Relaxed structures: ScNi2B2C

The outermost plane of Ni on both faces of a (100) film of ScNi2B2C was replaced by Co, Cu or Pd. The film has 30 atoms in its cell. They relaxed, at the in-plane lattice that an earlier step gave it.

A (100) film of ScNi2B2C, about 8 Å thick (on the ordered crystal's own axes), relaxed in PBEsol:
30
Lattice="3.349 0 0 0 10.5618 0 0 0 19.6952" pbc="T T F"
Ni 0 2.706 6.482
B 1.675 3.838 6.544
C 1.675 5.281 6.469
B 1.675 6.724 6.544
Ni 0 7.855 6.482
Sc 1.675 0 6.755
B 0 1.504 8.129
Ni 1.675 2.628 8.149
Sc 0 5.281 8.131
Ni 1.675 7.934 8.149
B 0 9.057 8.129
C 0 0 8.189
Sc 1.675 0 9.848
Ni 0 2.63 9.848
B 1.675 3.8 9.848
C 1.675 5.281 9.848
B 1.675 6.762 9.848
Ni 0 7.931 9.848
C 0 0 11.506
Ni 1.675 2.628 11.546
Ni 1.675 7.934 11.546
B 0 1.504 11.566
Sc 0 5.281 11.564
B 0 9.057 11.566
Sc 1.675 0 12.94
Ni 0 2.706 13.213
B 1.675 3.838 13.151
C 1.675 5.281 13.226
B 1.675 6.724 13.151
Ni 0 7.855 13.213

A (100) film of ScNi2B2C, about 8 Å thick (on the ordered crystal's own axes), with Co for the outermost Ni, relaxed in PBEsol:
30
Lattice="3.349 0 0 0 10.5618 0 0 0 19.7565" pbc="T T F"
Co 0 2.72 6.521
C 1.675 5.281 6.503
Co 0 7.842 6.521
B 1.675 3.829 6.617
B 1.675 6.732 6.617
Sc 1.675 0 6.758
B 0 1.514 8.105
B 0 9.048 8.105
C 0 0 8.23
Ni 1.675 2.627 8.204
Sc 0 5.281 8.168
Ni 1.675 7.935 8.204
Sc 1.675 0 9.878
Ni 0 2.62 9.878
B 1.675 3.795 9.878
C 1.675 5.281 9.878
B 1.675 6.767 9.878
Ni 0 7.942 9.878
C 0 0 11.527
Ni 1.675 2.627 11.553
Sc 0 5.281 11.589
Ni 1.675 7.935 11.553
B 0 1.514 11.651
B 0 9.048 11.651
Sc 1.675 0 12.999
B 1.675 3.829 13.14
B 1.675 6.732 13.14
Co 0 2.72 13.236
Co 0 7.842 13.236
C 1.675 5.281 13.253

A (100) film of ScNi2B2C, about 8 Å thick (on the ordered crystal's own axes), with Cu for the outermost Ni, spin-polarized, relaxed in PBEsol:
30
Lattice="3.349 0 0 0 10.5618 0 0 0 19.7565" pbc="T T F"
C 1.675 5.281 6.441
Cu 0 2.671 6.465
B 1.675 3.859 6.543
B 1.675 6.703 6.543
Cu 0 7.891 6.465
Sc 1.675 0 6.804
Sc 0 5.281 8.126
B 0 1.482 8.223
Ni 1.675 2.638 8.154
Ni 1.675 7.924 8.154
B 0 9.08 8.223
C 0 0 8.259
Sc 1.675 0 9.878
Ni 0 2.638 9.878
B 1.675 3.806 9.878
C 1.675 5.281 9.878
B 1.675 6.756 9.878
Ni 0 7.924 9.878
C 0 0 11.497
B 0 1.482 11.534
B 0 9.08 11.534
Ni 1.675 2.638 11.603
Sc 0 5.281 11.631
Ni 1.675 7.924 11.603
Sc 1.675 0 12.953
B 1.675 3.859 13.214
B 1.675 6.703 13.214
Cu 0 2.671 13.292
C 1.675 5.281 13.315
Cu 0 7.891 13.292

A (100) film of ScNi2B2C, about 8 Å thick (on the ordered crystal's own axes), with Pd for the outermost Ni, relaxed in PBEsol:
30
Lattice="3.349 0 0 0 10.5618 0 0 0 19.7565" pbc="T T F"
Pd 0 2.567 6.264
Pd 0 7.994 6.264
C 1.675 5.281 6.495
B 1.675 3.845 6.562
B 1.675 6.717 6.562
Sc 1.675 0 6.746
C 0 0 8.199
B 0 1.5 8.195
Ni 1.675 2.646 8.166
Sc 0 5.281 8.178
Ni 1.675 7.915 8.166
B 0 9.062 8.195
Sc 1.675 0 9.878
Ni 0 2.63 9.878
B 1.675 3.805 9.878
C 1.675 5.281 9.878
B 1.675 6.757 9.878
Ni 0 7.931 9.878
C 0 0 11.558
B 0 1.5 11.562
Ni 1.675 2.646 11.591
Sc 0 5.281 11.578
Ni 1.675 7.915 11.591
B 0 9.062 11.562
Sc 1.675 0 13.01
B 1.675 3.845 13.194
B 1.675 6.717 13.194
C 1.675 5.281 13.262
Pd 0 2.567 13.492
Pd 0 7.994 13.492
